Crystal record: VMoIr6 (Fm-3m)

This crystal was derived from VIr3 (Pm-3m) by replacing 50% of the V by Mo in an ordered pattern.

Structure relaxed by r2SCAN in the program VASP. Also run on that structure: RPA@r2SCAN (VASP).

Computing times, on virtual CPUs of a shared Intel Xeon server
Method | k-points | One run
r2SCAN (VASP) | 10×10×10 | 2.9 min on 2 CPUs
r2SCAN-L (VASP) | 10×10×10 | 3 min on 1 CPU
revTPSS (VASP) | 10×10×10 | 5.2 min on 1 CPU
RPA@r2SCAN (VASP) | n/a | 1.8 h on 16 CPUs
One run is the wall time to compute the 8-atom cell from scratch, at fixed geometry with those k-points, plus any analysis of its bands, orbitals and charges, which differs between methods. The RPA's time for a cell covers about twenty starts of its program, on the primitive cell and several k-meshes, which count as one run.

The RPA's numerical error is about 5 meV per atom in a crystal with a clear gap and 15 in one without, or at times three times that, so it doesn't resolve smaller differences. The thermal expansion is from quasi-harmonic theory to first order, for the perfect crystal. Against 74 measured crystals, r2SCAN's mean coefficient was typically 10% off, and one time in ten 30% or more. PBEsol's was no worse, at 9% and 21%. The phonons were computed in supercells, with k-meshes of their own and a smearing of 0.3 eV. The learned potential's expansion is only a rough guide: typically 10% off PBEsol's, and at times a third or more. A metal's electrons add a small part, which the learned potential leaves out. The heat capacity is that of harmonic phonons and any free electrons at the static lattice, with the work of expansion. Against 65 measured crystals, the heat capacity in r2SCAN or PBEsol was typically 1.5% off, and one time in ten 5% or more.

The crystal is cubic (Fm-3m). Its primitive cell in extended XYZ format, in Å:
8
Lattice="3.8448 0 3.8448 0 3.8448 3.8448 0 -3.8448 3.8448" pbc="T T T"
Mo 0 0 0
V 0 0 3.845
Ir 0 1.922 1.922
Ir 0 -1.922 1.922
Ir 1.922 0 1.922
Ir 1.922 0 5.767
Ir 1.922 -1.922 3.845
Ir 1.922 1.922 3.845

At 0 K, r2SCAN finds no imaginary vibration at the zone centre. Its r2SCAN energy of mixing from VIr3 and MoIr3 in the Pm-3m structure is −4 meV/atom. In RPA@r2SCAN (VASP), at the r2SCAN geometry, this crystal's energy of mixing from VIr3 and MoIr3 in the Pm-3m structure is −16.1 meV/atom.

Method | Formation energy (eV/atom) | Volume per atom (Å³) | Mean linear thermal expansion coefficient at 300 K (10⁻⁶/K) | Heat capacity at constant pressure at 300 K (J/(K·mol of atoms))
r2SCAN | −0.420 | 14.21 | 6.85 | 24.6
RPA@r2SCAN | −0.420 | n/a | n/a | n/a

It has no band gap in r2SCAN, and the states at the Fermi level are mainly Ir d, V d and Mo d.